Relaxed structures: AgPbTeF

In AgPbTeF at 6 GPa, every Ag atom was replaced by Li, Na or Au. Each began in the structure of AgPbTeF, and the atoms and the lattice relaxed at 6 GPa within its symmetry.

AgPbTeF (P4/nmm), at 6 GPa, relaxed in LDA (GPAW):
{"group": "P4/nmm", "origin": 2, "cell": {"a": 4.109, "c": 9.137}, "sites": [["Ag", "2a", 0.25, 0.75, 0], ["F", "2b", 0.25, 0.75, 0.5], ["Pb", "2c", 0.25, 0.25, 0.6524], ["Te", "2c", 0.25, 0.25, 0.2058]]}

LiPbTeF (P4/nmm), at 6 GPa, relaxed in r2SCAN (our DFT code):
{"group": "P4/nmm", "origin": 2, "cell": {"a": 4.183, "c": 9.067}, "sites": [["F", "2b", 0.25, 0.75, 0.5], ["Li", "2a", 0.25, 0.75, 0], ["Pb", "2c", 0.25, 0.25, 0.6533], ["Te", "2c", 0.25, 0.25, 0.1826]]}

LiPbTeF (P4/nmm), at 6 GPa, relaxed in PBEsol (our DFT code):
{"group": "P4/nmm", "origin": 2, "cell": {"a": 4.149, "c": 8.943}, "sites": [["F", "2b", 0.25, 0.75, 0.5], ["Li", "2a", 0.25, 0.75, 0], ["Pb", "2c", 0.25, 0.25, 0.6561], ["Te", "2c", 0.25, 0.25, 0.1843]]}

LiPbTeF (P4/nmm), at 6 GPa, relaxed in LDA (GPAW):
{"group": "P4/nmm", "origin": 2, "cell": {"a": 4.109, "c": 8.8}, "sites": [["F", "2b", 0.25, 0.75, 0.5], ["Li", "2a", 0.25, 0.75, 0], ["Pb", "2c", 0.25, 0.25, 0.6555], ["Te", "2c", 0.25, 0.25, 0.1858]]}

NaPbTeF (P4/nmm), at 6 GPa, relaxed in r2SCAN (our DFT code):
{"group": "P4/nmm", "origin": 2, "cell": {"a": 4.299, "c": 9.497}, "sites": [["F", "2b", 0.25, 0.75, 0.5], ["Na", "2a", 0.25, 0.75, 0], ["Pb", "2c", 0.25, 0.25, 0.6396], ["Te", "2c", 0.25, 0.25, 0.2118]]}

NaPbTeF (P4/nmm), at 6 GPa, relaxed in PBEsol (our DFT code):
{"group": "P4/nmm", "origin": 2, "cell": {"a": 4.263, "c": 9.398}, "sites": [["F", "2b", 0.25, 0.75, 0.5], ["Na", "2a", 0.25, 0.75, 0], ["Pb", "2c", 0.25, 0.25, 0.6417], ["Te", "2c", 0.25, 0.25, 0.2153]]}

NaPbTeF (P4/nmm), at 6 GPa, relaxed in LDA (GPAW):
{"group": "P4/nmm", "origin": 2, "cell": {"a": 4.222, "c": 9.212}, "sites": [["F", "2b", 0.25, 0.75, 0.5], ["Na", "2a", 0.25, 0.75, 0], ["Pb", "2c", 0.25, 0.25, 0.6414], ["Te", "2c", 0.25, 0.25, 0.2162]]}

AuPbTeF (P4/nmm), at 6 GPa, relaxed in r2SCAN (our DFT code):
{"group": "P4/nmm", "origin": 2, "cell": {"a": 4.135, "c": 9.623}, "sites": [["Au", "2a", 0.25, 0.75, 0], ["F", "2b", 0.25, 0.75, 0.5], ["Pb", "2c", 0.25, 0.25, 0.6506], ["Te", "2c", 0.25, 0.25, 0.2065]]}

AuPbTeF (P4/nmm), at 6 GPa, relaxed in PBEsol (our DFT code):
{"group": "P4/nmm", "origin": 2, "cell": {"a": 4.108, "c": 9.432}, "sites": [["Au", "2a", 0.25, 0.75, 0], ["F", "2b", 0.25, 0.75, 0.5], ["Pb", "2c", 0.25, 0.25, 0.6541], ["Te", "2c", 0.25, 0.25, 0.2079]]}

AuPbTeF (P4/nmm), at 6 GPa, relaxed in LDA (GPAW):
{"group": "P4/nmm", "origin": 2, "cell": {"a": 4.074, "c": 9.292}, "sites": [["Au", "2a", 0.25, 0.75, 0], ["F", "2b", 0.25, 0.75, 0.5], ["Pb", "2c", 0.25, 0.25, 0.6533], ["Te", "2c", 0.25, 0.25, 0.2101]]}
